CaCdVO4 (Cm)

CaCdVO4 was derived from Zn2VO4 (C2/m) by replacing Zn by Mg, then replacing 50% of the Mg by Cd in an ordered pattern, then replacing Mg by Ca.

Our DFT code relaxed the cell in r2SCAN, with our DFT code's soft PAW datasets, plane waves to 500 eV, Gaussian smearing of 0.1 eV. A copy was also relaxed with the hybrid HSE06 (our DFT code) and PBEsol (our DFT code).

Computing times, on virtual CPUs of a shared AMD EPYC server
Method | k-points | One run
r2SCAN (our DFT code) | 12×8×12 | 4.1 min on 2 CPUs
PBEsol (our DFT code) | 12×8×12 | 3.6 min on 1 CPU
r2SCAN+D3(BJ) (our DFT code) | 12×8×12 | 2.3 min on 2 CPUs
mTASK (VASP) | 12×8×12 | not given
revPBE0 (our DFT code) | 5×3×5 | 2.1 min on 2 CPUs
HSE06 (our DFT code) | 11×8×11 | 2.5 min on 16 CPUs
One run is the wall time to compute the 7-atom cell from scratch, at fixed geometry with those k-points, plus any analysis of its bands, orbitals and charges, which differs between methods. Semilocal runs correct the energies, forces and stresses of revPBE0 (our DFT code) for a coarse k-mesh, and a single run's time leaves them out.

A machine-learned potential finds that this structure, once disturbed, distorts and gains at least 54 meV per atom. Bulk CaCdVO4 was computed with parallel spins. At its relaxed geometry under PBEsol, the lower of two antiparallel starts ends within 15 meV per magnetic atom, so the true order is left open.

The crystal is monoclinic (Cm). Its primitive cell in fractional coordinates:
a, b, c = 3.222, 5.327, 6.285 Å; α, β, γ = 112.98°, 104.85°, 90°
O 0.1518 0.2833 0.3036
O 0.8491 0.7166 0.6981
O 0.4588 0.1889 0.9176
O 0.5428 0.8267 0.0857
V 0.0003 0.9986 0.0005
Cd 0.3521 0.4204 0.7041
Ca 0.6452 0.5655 0.2904

Method | Band gap (eV) | Formation energy (eV/atom) | Spin moment per atom (μB) | Volume per atom (Å³)
r2SCAN | 0.90 | −2.274 | 0.14 | 13.63
HSE06 | 2.98 | −2.169 | 0.14 | 13.59
PBEsol | 0.10 | −2.068 | 0.14 | 13.45

In r2SCAN the valence edge is mainly V d; the conduction edge is mainly V d. revPBE0 typically makes a semiconductor's gap 0.6 eV too wide. The hybrid revPBE0 in our DFT code disagrees on the band gap, giving 3.86 eV. PBEsol+DMFT in the program w2dynamics has no result, as its self-consistent loop didn't settle.

At 0 K, r2SCAN finds it unstable, with imaginary vibration at the zone centre (down to 87i cm⁻¹).